Relaxed structures: Sn3SSe5

In a sheet of Sn3SSe5, one Se atom in 15 (site 4 of 5) was replaced by P, Cl or Bi. All runs used one cell of 27 atoms, in which the atoms and the in-plane lattice relaxed.

A sheet of Sn3SSe5, relaxed in r2SCAN:
27
Lattice="8.6278 7.4827 0 -10.791 3.7394 0 0 0 16.2378" pbc="T T F"
Se -2.843 3.332 6.527
Se -6.509 4.565 6.53
Se 3.561 4.566 6.53
Se -3.564 7.072 6.527
Se 6.506 7.074 6.527
Se 2.84 8.307 6.53
S 0.719 2.078 6.714
S -0.002 5.819 6.714
S -0.723 9.56 6.714
Sn -3.594 1.247 8.1
Sn 2.854 2.49 8.121
Sn -10.773 3.743 8.138
Sn -0.703 3.744 8.138
Sn -4.315 4.988 8.1
Sn 2.133 6.231 8.121
Sn -1.424 7.485 8.138
Sn -5.037 8.728 8.1
Sn 1.412 9.971 8.121
Se -1.451 1.66 9.703
Se -5.034 2.909 9.677
Se -8.626 4.157 9.719
Se 1.444 4.158 9.719
Se -2.172 5.401 9.703
Se -5.755 6.65 9.677
Se 4.315 6.651 9.677
Se 0.723 7.899 9.719
Se -2.893 9.142 9.703

P substituting for Se (site 4 of 5) in a sheet of Sn3SSe5, 1 in 15, spin-polarized, relaxed in r2SCAN:
27
Lattice="8.5921 7.4387 0 -10.7415 3.7119 0 0 0 16.2378" pbc="T T F"
Se -2.85 3.266 6.46
Se 3.552 4.529 6.531
Se 6.486 7.033 6.528
Se -3.581 7.059 6.46
Se 2.832 8.266 6.531
Se -6.464 4.536 6.563
S 0.056 5.793 6.635
S 0.713 2.078 6.737
S -0.715 9.487 6.737
Sn -3.577 1.245 8.108
Sn -0.738 3.775 8.104
Sn -4.231 4.967 8.099
Sn 2.123 6.192 8.115
Sn -1.431 7.372 8.104
Sn -5.007 8.665 8.108
Sn 2.841 2.481 8.154
Sn -10.729 3.714 8.157
Sn 1.41 9.903 8.154
P -2.154 5.367 9.637
Se -1.454 1.66 9.721
Se -5.003 2.887 9.706
Se 1.426 4.148 9.739
Se -5.721 6.611 9.706
Se 4.294 6.61 9.681
Se 0.716 7.83 9.739
Se -2.882 9.069 9.721
Se -8.595 4.126 9.752

P substituting for Se (site 4 of 5) in a sheet of Sn3SSe5, 1 in 15, spin-polarized, relaxed in PBEsol:
27
Lattice="8.5242 7.3636 0 -10.6506 3.6674 0 0 0 16.2378" pbc="T T F"
Se -2.835 3.221 6.44
Se -3.561 6.987 6.44
Se 3.53 4.483 6.522
Se 6.431 6.96 6.516
Se 2.817 8.182 6.522
Se -6.402 4.486 6.56
S 0.072 5.734 6.606
S 0.715 2.056 6.719
S -0.699 9.388 6.719
Sn -3.547 1.232 8.116
Sn -0.733 3.738 8.086
Sn -4.19 4.913 8.108
Sn 2.107 6.127 8.12
Sn -1.417 7.288 8.086
Sn -4.961 8.568 8.116
Sn 2.82 2.458 8.164
Sn -10.638 3.67 8.15
Sn 1.405 9.797 8.164
P -2.125 5.311 9.632
Se -1.437 1.648 9.732
Se -4.962 2.855 9.73
Se -5.672 6.537 9.73
Se 4.259 6.541 9.702
Se -2.848 8.967 9.732
Se -8.529 4.076 9.772
Se 1.403 4.103 9.752
Se 0.702 7.743 9.752

Cl substituting for Se (site 4 of 5) in a sheet of Sn3SSe5, 1 in 15, relaxed in r2SCAN:
27
Lattice="8.6235 7.5022 0 -10.7943 3.7592 0 0 0 16.2378" pbc="T T F"
Se -6.549 4.578 6.48
Se 3.554 4.581 6.549
Se 6.498 7.093 6.542
Se 2.831 8.33 6.549
Se -2.837 3.374 6.566
Se -3.55 7.074 6.566
S 0.739 2.058 6.666
S -0.72 9.626 6.666
S -0.046 5.831 6.762
Sn -4.426 4.987 8.028
Sn 2.857 2.498 8.124
Sn -0.634 3.675 8.065
Sn -10.779 3.762 8.139
Sn 5.743 5.012 8.135
Sn -1.393 7.614 8.065
Sn 5.024 8.744 8.135
Sn 1.41 10.004 8.124
Sn 2.137 6.252 8.16
Cl -2.172 5.421 9.646
Se -1.434 1.698 9.714
Se -5.024 2.953 9.691
Se -8.629 4.176 9.712
Se 1.412 4.159 9.733
Se -5.737 6.652 9.691
Se 4.314 6.672 9.734
Se 0.686 7.925 9.733
Se -2.871 9.152 9.714

Cl substituting for Se (site 4 of 5) in a sheet of Sn3SSe5, 1 in 15, relaxed in PBEsol:
27
Lattice="8.5557 7.4392 0 -10.708 3.7258 0 0 0 16.2378" pbc="T T F"
Se -6.494 4.538 6.472
Se 3.528 4.543 6.537
Se 6.445 7.032 6.527
Se 2.812 8.259 6.537
Se -2.818 3.345 6.558
Se -3.525 7.013 6.558
S 0.735 2.04 6.652
S -0.042 5.782 6.749
S -0.711 9.544 6.652
Sn -4.389 4.944 8.039
Sn 2.836 2.476 8.124
Sn -0.63 3.644 8.068
Sn -10.693 3.729 8.132
Sn 5.697 4.971 8.132
Sn -1.383 7.548 8.068
Sn 4.984 8.668 8.132
Sn 1.401 9.92 8.124
Sn 2.123 6.199 8.16
Se -1.424 1.677 9.723
Se -4.986 2.923 9.706
Se -8.562 4.139 9.723
Se 1.405 4.123 9.744
Cl -2.154 5.375 9.651
Se -5.695 6.598 9.706
Se 4.281 6.615 9.746
Se 0.684 7.859 9.744
Se -2.85 9.079 9.723

Bi substituting for Se (site 4 of 5) in a sheet of Sn3SSe5, 1 in 15, spin-polarized, relaxed in r2SCAN:
27
Lattice="8.6514 7.4905 0 -10.8158 3.7379 0 0 0 16.2378" pbc="T T F"
Se -2.862 3.293 6.461
Se -6.521 4.566 6.539
Se 3.576 4.563 6.524
Se -3.598 7.108 6.461
Se 6.533 7.082 6.527
Se 2.851 8.321 6.524
S 0.048 5.832 6.639
S 0.721 2.083 6.719
S -0.72 9.563 6.719
Sn -4.319 4.99 8.041
Sn -3.6 1.253 8.097
Sn 2.864 2.506 8.132
Sn -0.701 3.756 8.066
Sn 2.143 6.236 8.107
Sn -1.419 7.481 8.066
Sn -5.041 8.727 8.097
Sn 1.426 9.966 8.132
Sn -10.811 3.739 8.152
Se -1.459 1.652 9.712
Se -5.059 2.891 9.685
Se -8.649 4.156 9.711
Se 1.46 4.169 9.718
Se -5.786 6.664 9.685
Se 4.328 6.657 9.656
Se 0.741 7.901 9.718
Se -2.905 9.153 9.712
Bi -2.193 5.4 10.084

Bi substituting for Se (site 4 of 5) in a sheet of Sn3SSe5, 1 in 15, spin-polarized, relaxed in PBEsol:
27
Lattice="8.5679 7.4151 0 -10.7103 3.699 0 0 0 16.2378" pbc="T T F"
Se -2.837 3.238 6.422
Se -3.573 7.054 6.422
Se -6.474 4.515 6.525
Se 3.544 4.518 6.53
Se 6.466 7.01 6.531
Se 2.827 8.238 6.53
S 0.068 5.777 6.603
S 0.726 2.051 6.705
S -0.706 9.48 6.705
Sn -0.699 3.724 8.032
Sn -4.273 4.94 7.996
Sn -1.407 7.397 8.032
Sn -3.564 1.243 8.116
Sn 2.123 6.173 8.128
Sn -4.989 8.635 8.116
Sn 2.837 2.482 8.151
Sn -10.706 3.7 8.165
Sn 1.414 9.865 8.151
Se -1.439 1.664 9.727
Se -4.996 2.887 9.703
Se -8.563 4.113 9.743
Se 1.416 4.127 9.737
Se -5.708 6.577 9.703
Se 4.289 6.59 9.693
Se 0.706 7.809 9.737
Se -2.859 9.034 9.727
Bi -2.186 5.342 10.056
